Relaxed structures: K2Na3H5

In K2Na3H5, every K atom was replaced by Ag or Cs. Each began in the structure of K2Na3H5, and the atoms and the lattice relaxed within its symmetry.

K2Na3H5 (C2/m), relaxed in PBEsol (our DFT code):
{"group": "C2/m", "cell": {"a": 12.547, "b": 3.652, "c": 9.048, "beta": 124.72}, "sites": [["H", "2d", 0, 0.5, 0.5], ["H", "4i", 0.0868, 0.5, 0.9132], ["H", "4i", 0.1896, 0, 0.3154], ["K", "4i", 0.1756, 0, 0.7671], ["Na", "2a", 0, 0, 0], ["Na", "4i", 0.1117, 0.5, 0.3737]]}

K2Na3H5 (C2/m), relaxed in BEEF-vdW (VASP):
{"group": "C2/m", "cell": {"a": 12.728, "b": 3.734, "c": 9.189, "beta": 124.41}, "sites": [["H", "2d", 0, 0.5, 0.5], ["H", "4i", 0.086, 0.5, 0.9136], ["H", "4i", 0.186, 0, 0.3162], ["K", "4i", 0.176, 0, 0.7671], ["Na", "2a", 0, 0, 0], ["Na", "4i", 0.1112, 0.5, 0.3729]]}

K2Na3H5 (C2/m), relaxed in r2SCAN+SOC (our DFT code):
{"group": "C2/m", "cell": {"a": 12.605, "b": 3.674, "c": 9.091, "beta": 124.68}, "sites": [["H", "2d", 0, 0.5, 0.5], ["H", "4i", 0.0859, 0.5, 0.9128], ["H", "4i", 0.1885, 0, 0.3162], ["K", "4i", 0.1756, 0, 0.7666], ["Na", "2a", 0, 0, 0], ["Na", "4i", 0.1117, 0.5, 0.3738]]}

K2Na3H5 (C2/m), relaxed in HSE06 (our DFT code):
{"group": "C2/m", "cell": {"a": 12.633, "b": 3.688, "c": 9.112, "beta": 124.67}, "sites": [["H", "2d", 0, 0.5, 0.5], ["H", "4i", 0.0862, 0.5, 0.9129], ["H", "4i", 0.1881, 0, 0.3161], ["K", "4i", 0.1756, 0, 0.7668], ["Na", "2a", 0, 0, 0], ["Na", "4i", 0.1116, 0.5, 0.3734]]}

Ag2Na3H5 (C2/m), unstable to distortion according to a learned potential, relaxed in PBEsol (our DFT code) (doubtful: two programs disagree under PBEsol):
{"group": "C2/m", "cell": {"a": 10.865, "b": 3.149, "c": 9.955, "beta": 101.52}, "sites": [["Ag", "4i", 0.2236, 0.5, 0.1152], ["H", "2d", 0, 0.5, 0.5], ["H", "4i", 0.133, 0.5, 0.929], ["H", "4i", 0.1615, 0, 0.2021], ["Na", "2a", 0, 0, 0], ["Na", "4i", 0.0523, 0.5, 0.323]]}

Ag2Na3H5 (C2/m), unstable to distortion according to a learned potential, relaxed in BEEF-vdW (VASP):
{"group": "C2/m", "cell": {"a": 11.181, "b": 3.288, "c": 9.848, "beta": 103.91}, "sites": [["Ag", "4i", 0.223, 0.5, 0.1195], ["H", "2d", 0, 0.5, 0.5], ["H", "4i", 0.1201, 0.5, 0.9241], ["H", "4i", 0.1622, 0, 0.2108], ["Na", "2a", 0, 0, 0], ["Na", "4i", 0.052, 0.5, 0.322]]}

Ag2Na3H5 (C2/m), unstable to distortion according to a learned potential, relaxed in HSE06 (our DFT code):
{"group": "C2/m", "cell": {"a": 11.029, "b": 3.213, "c": 9.991, "beta": 101.34}, "sites": [["Ag", "4i", 0.2224, 0.5, 0.1161], ["H", "2d", 0, 0.5, 0.5], ["H", "4i", 0.1298, 0.5, 0.9288], ["H", "4i", 0.1576, 0, 0.2054], ["Na", "2a", 0, 0, 0], ["Na", "4i", 0.0555, 0.5, 0.3253]]}

Cs2Na3H5 (C2/m), relaxed in PBEsol (our DFT code):
{"group": "C2/m", "cell": {"a": 13.186, "b": 3.912, "c": 9.311, "beta": 124.12}, "sites": [["Cs", "4i", 0.1742, 0, 0.764], ["H", "2d", 0, 0.5, 0.5], ["H", "4i", 0.0719, 0.5, 0.9089], ["H", "4i", 0.1791, 0, 0.3255], ["Na", "2a", 0, 0, 0], ["Na", "4i", 0.1118, 0.5, 0.37]]}

Cs2Na3H5 (C2/m), relaxed in r2SCAN+SOC (our DFT code):
{"group": "C2/m", "cell": {"a": 13.332, "b": 3.957, "c": 9.388, "beta": 123.78}, "sites": [["Cs", "4i", 0.1752, 0, 0.7633], ["H", "2d", 0, 0.5, 0.5], ["H", "4i", 0.0708, 0.5, 0.9089], ["H", "4i", 0.1755, 0, 0.3259], ["Na", "2a", 0, 0, 0], ["Na", "4i", 0.1098, 0.5, 0.3676]]}

Cs2Na3H5 (C2/m), relaxed in HSE06 (our DFT code):
{"group": "C2/m", "cell": {"a": 13.345, "b": 3.969, "c": 9.421, "beta": 123.59}, "sites": [["Cs", "4i", 0.175, 0, 0.7616], ["H", "2d", 0, 0.5, 0.5], ["H", "4i", 0.0727, 0.5, 0.91], ["H", "4i", 0.174, 0, 0.3241], ["Na", "2a", 0, 0, 0], ["Na", "4i", 0.1079, 0.5, 0.3646]]}

Ag2Na3H5 (C2/m), held on the lattice of K2Na3H5, relaxed in r2SCAN (our DFT code):
{"group": "C2/m", "cell": {"a": 12.605, "b": 3.674, "c": 9.091, "beta": 124.68}, "sites": [["Ag", "4i", 0.1641, 0, 0.8742], ["H", "2d", 0, 0.5, 0.5], ["H", "4i", 0.1303, 0.5, 0.905], ["H", "4i", 0.1449, 0, 0.2981], ["Na", "2a", 0, 0, 0], ["Na", "4i", 0.1248, 0.5, 0.4266]]}

Ag2Na3H5 (C2/m), held on the lattice of K2Na3H5, relaxed in PBEsol (our DFT code):
{"group": "C2/m", "cell": {"a": 12.547, "b": 3.652, "c": 9.048, "beta": 124.72}, "sites": [["Ag", "4i", 0.1655, 0, 0.8754], ["H", "2d", 0, 0.5, 0.5], ["H", "4i", 0.1325, 0.5, 0.8992], ["H", "4i", 0.1425, 0, 0.2971], ["Na", "2a", 0, 0, 0], ["Na", "4i", 0.1238, 0.5, 0.4264]]}

Ag2Na3H5 (C2/m), held on the lattice of K2Na3H5, relaxed in BEEF-vdW (VASP):
{"group": "C2/m", "cell": {"a": 12.727, "b": 3.734, "c": 9.188, "beta": 124.41}, "sites": [["Ag", "4i", 0.1618, 0, 0.8703], ["H", "2d", 0, 0.5, 0.5], ["H", "4i", 0.1294, 0.5, 0.9051], ["H", "4i", 0.1445, 0, 0.299], ["Na", "2a", 0, 0, 0], ["Na", "4i", 0.1254, 0.5, 0.4269]]}

Ag2Na3H5 (C2/m), held on the lattice of K2Na3H5, relaxed in HSE06 (our DFT code):
{"group": "C2/m", "cell": {"a": 12.633, "b": 3.689, "c": 9.112, "beta": 124.67}, "sites": [["Ag", "4i", 0.1645, 0, 0.8707], ["H", "2d", 0, 0.5, 0.5], ["H", "4i", 0.1326, 0.5, 0.9097], ["H", "4i", 0.1435, 0, 0.298], ["Na", "2a", 0, 0, 0], ["Na", "4i", 0.1248, 0.5, 0.4264]]}
